Relaxed structures: Sc5Sb4S

Films of Sc5Sb4S were cut with (001), (100) or (110) faces. Each has the bulk's composition, and bare surfaces. Indices refer to the conventional cell of the ordered crystal (I4/mmm). On the cubic axes of the simpler crystal in which S and Sb aren't told apart, (001) is of the type {100}, (100) is of the type {110} and (110) is of the type {100}. The in-plane lattice was held at the bulk's, and all atoms relaxed.

The (001) surface of Sc5Sb4S (I4/mmm), 14.2 Å film, relaxed in r2SCAN:
10
Lattice="4.0873 0 0 0 4.0873 0 0 0 24.4496" pbc="T T F"
Sb 0 0 6.426
Sc 2.044 2.044 6.603
Sb 2.044 2.044 9.421
Sc 0 0 9.58
S 0 0 12.225
Sc 2.044 2.044 12.225
Sc 0 0 14.87
Sb 2.044 2.044 15.028
Sc 2.044 2.044 17.847
Sb 0 0 18.023

The (001) surface of Sc5Sb4S (I4/mmm), 14.2 Å film, relaxed in PBEsol:
10
Lattice="4.0317 0 0 0 4.0317 0 0 0 24.4496" pbc="T T F"
Sb 0 0 6.503
Sc 2.016 2.016 6.655
Sb 2.016 2.016 9.439
Sc 0 0 9.641
S 0 0 12.225
Sc 2.016 2.016 12.225
Sc 0 0 14.808
Sb 2.016 2.016 15.01
Sc 2.016 2.016 17.795
Sb 0 0 17.947

The (100) surface of Sc5Sb4S (I4/mmm), 8.1 Å film, relaxed in r2SCAN:
40
Lattice="28.6993 0 0 0 4.0873 0 0 0 19.0475" pbc="T T F"
Sb 11.557 2.044 6.112
Sb 17.142 2.044 6.112
Sb 5.597 2.044 6.224
Sb 23.103 2.044 6.224
Sc 8.58 2.044 6.64
Sc 20.12 2.044 6.64
S 0 2.044 6.818
Sc 2.673 2.044 6.87
Sc 14.35 2.044 6.887
Sc 26.027 2.044 6.87
Sc 11.653 0 8.19
Sc 17.046 0 8.19
Sc 5.741 0 8.311
Sc 22.958 0 8.311
Sb 8.667 0 8.541
S 14.35 0 8.491
Sb 20.032 0 8.541
Sc 0 0 8.572
Sb 2.85 0 8.737
Sb 25.849 0 8.737
Sb 11.5 2.044 10.311
Sb 17.199 2.044 10.311
Sb 5.682 2.044 10.507
Sc 14.35 2.044 10.476
Sb 23.017 2.044 10.507
S 0 2.044 10.557
Sc 8.609 2.044 10.737
Sc 20.09 2.044 10.737
Sc 2.696 2.044 10.857
Sc 26.003 2.044 10.857
Sc 0 0 12.161
Sc 11.677 0 12.178
S 14.35 0 12.23
Sc 17.022 0 12.178
Sc 5.77 0 12.408
Sc 22.929 0 12.408
Sb 8.753 0 12.823
Sb 19.946 0 12.823
Sb 2.792 0 12.936
Sb 25.907 0 12.936

The (100) surface of Sc5Sb4S (I4/mmm), 8.1 Å film, relaxed in PBEsol:
40
Lattice="28.3259 0 0 0 4.0317 0 0 0 19.0475" pbc="T T F"
Sb 11.39 2.016 6.108
Sb 16.935 2.016 6.108
Sb 5.514 2.016 6.237
Sb 22.812 2.016 6.237
Sc 8.462 2.016 6.662
Sc 19.864 2.016 6.662
S 0 2.016 6.879
Sc 2.596 2.016 6.917
Sc 14.163 2.016 6.899
Sc 25.73 2.016 6.917
Sc 11.537 0 8.205
Sc 16.789 0 8.205
Sc 5.686 0 8.339
Sc 22.64 0 8.339
S 14.163 0 8.491
Sb 8.575 0 8.571
Sb 19.751 0 8.571
Sc 0 0 8.658
Sb 2.834 0 8.778
Sb 25.492 0 8.778
Sb 11.329 2.016 10.27
Sb 16.997 2.016 10.27
Sc 14.163 2.016 10.389
Sb 5.588 2.016 10.476
Sb 22.738 2.016 10.476
S 0 2.016 10.556
Sc 8.477 2.016 10.708
Sc 19.849 2.016 10.708
Sc 2.626 2.016 10.843
Sc 25.7 2.016 10.843
Sc 0 0 12.149
Sc 11.567 0 12.13
Sc 16.759 0 12.13
S 14.163 0 12.169
Sc 5.701 0 12.386
Sc 22.625 0 12.386
Sb 8.649 0 12.811
Sb 19.677 0 12.811
Sb 2.773 0 12.939
Sb 25.553 0 12.939
